Ni3Co3Al2 (P-6m2)

Ni3Co3Al2 was derived from Ir3Co3Al2 (P-6m2; itself made from Co3Al by substitution) by replacing Ir by Ni.

Structure relaxed by PBEsol in the program GPAW. Also run on that structure: r2SCAN (VASP). Relaxed separately: the machine-learned potential SevenNet-l3i5 and LDA (VASP).

Computing times, on virtual CPUs of a shared server
Method | k-points | One run
PBEsol (GPAW) | 8×8×9 | 2.6 min on 8 CPUs
LDA (VASP) | 8×8×9 | not given
r2SCAN (VASP) | 8×8×9 | not given
SevenNet-l3i5 | n/a | 1 s on 1 CPU
One run is the wall time to compute the 8-atom cell from scratch, at fixed geometry with those k-points, plus any analysis of its bands, orbitals and charges, which differs between methods.

The density of states is a broadened average over interpolated bands, and can be 20% or more from the value at the Fermi level itself. The spins were started parallel, and another order may lie lower.

data_Ni3Co3Al2
_symmetry_space_group_name_H-M 'P-6m2'
_symmetry_Int_Tables_number 187
_cell_length_a 4.988
_cell_length_b 4.988
_cell_length_c 4.091
_cell_angle_alpha 90
_cell_angle_beta 90
_cell_angle_gamma 120
loop_
_atom_site_label
_atom_site_fract_x
_atom_site_fract_y
_atom_site_fract_z
Al1 0.6667 0.3333 0
Al2 0.3333 0.6667 0.5
Co1 0.1659 0.3319 0
Ni1 0.3276 0.1638 0.5

Property | PBEsol | SevenNet-l3i5 | r2SCAN | LDA
Formation energy (eV/atom) | −0.290 | −0.305 | n/a | −0.323
Spin moment per atom (μB) | 0.57 | n/a | 0.62 | 0.49
Volume per atom (Å³) | 11.02 | 11.36 | n/a | 10.60
Bulk modulus (GPa) | n/a | 183 | n/a | n/a
Density of states at E_F (states/eV per atom) | 1.22 | n/a | 0.74 | 1.35

It has no band gap in PBEsol, and the states at the Fermi level are mainly Co d and Ni d. Local-orbital vdW-DF2 in the program SIESTA disagrees on the volume per atom, giving 12.28 Å³.

At 0 K, SevenNet-l3i5 finds no imaginary vibration in a supercell of 64 atoms.